Relaxed structures: HfTa2C3

The amount of Si in HfTa2C3 was varied, by putting it in place of one C atom (site 2 of 4) in cells of 24 and 12 atoms. In each cell the atoms and the lattice relaxed.

Si substituting for C (site 2 of 4) in HfTa2C3 (P2/m), 8.33% Si, relaxed in r2SCAN (VASP):
{"group": "C2/m", "cell": {"a": 11.206, "b": 6.48, "c": 9.699, "beta": 125.21}, "sites": [["C", "2c", 0, 0, 0.5], ["C", "4f", 0.25, 0.25, 0.5], ["C", "4i", 0.1631, 0.5, 0.1561], ["C", "4i", 0.1664, 0, 0.1631], ["C", "8j", 0.0876, 0.248, 0.8389], ["Hf", "4i", 0.0838, 0, 0.3319], ["Hf", "4i", 0.0847, 0.5, 0.3188], ["Si", "2d", 0, 0.5, 0.5], ["Ta", "4g", 0, 0.2486, 0], ["Ta", "4i", 0.248, 0, 0.9998], ["Ta", "8j", 0.1761, 0.2346, 0.6804]]}

Si substituting for C (site 2 of 4) in HfTa2C3 (P2/m), 8.33% Si, relaxed in PBEsol (VASP):
{"group": "C2/m", "cell": {"a": 11.141, "b": 6.442, "c": 9.642, "beta": 125.19}, "sites": [["C", "2c", 0, 0, 0.5], ["C", "4f", 0.25, 0.25, 0.5], ["C", "4i", 0.1627, 0.5, 0.1554], ["C", "4i", 0.1666, 0, 0.1636], ["C", "8j", 0.0878, 0.2482, 0.8388], ["Hf", "4i", 0.083, 0, 0.3317], ["Hf", "4i", 0.0844, 0.5, 0.318], ["Si", "2d", 0, 0.5, 0.5], ["Ta", "4g", 0, 0.248, 0], ["Ta", "4i", 0.2484, 0, 0.0003], ["Ta", "8j", 0.1773, 0.2344, 0.6808]]}

Si substituting for C (site 2 of 4) in HfTa2C3 (P2/m), 16.7% Si, relaxed in r2SCAN (VASP):
12
Lattice="0 3.2416 0 5.6848 0 -0.0339 0.0485 0 -8.1715" pbc="T T T"
C 3.854 0 -6.931
C 1.005 1.621 -6.88
Ta 4.805 1.621 -5.82
Hf 2.095 0 -5.547
Si 0.024 0 -4.086
C 2.867 1.621 -4.103
Hf 3.638 0 -2.658
Ta 0.929 1.621 -2.386
C 1.879 0 -1.274
C 4.729 1.621 -1.325
Ta 0 0 0
Ta 2.842 1.621 -0.017

Si substituting for C (site 2 of 4) in HfTa2C3 (P2/m), 16.7% Si, relaxed in PBEsol (VASP):
12
Lattice="0 3.223 0 5.6456 0 -0.0186 0.0265 0 -8.1177" pbc="T T T"
C 3.806 0 -6.881
C 0.968 1.611 -6.83
Ta 4.72 1.611 -5.749
Hf 2.054 0 -5.52
Si 0.013 0 -4.059
C 2.836 1.611 -4.068
Hf 3.618 0 -2.616
Ta 0.953 1.611 -2.387
C 1.866 0 -1.256
C 4.704 1.611 -1.306
Ta 0 0 0
Ta 2.823 1.611 -0.009
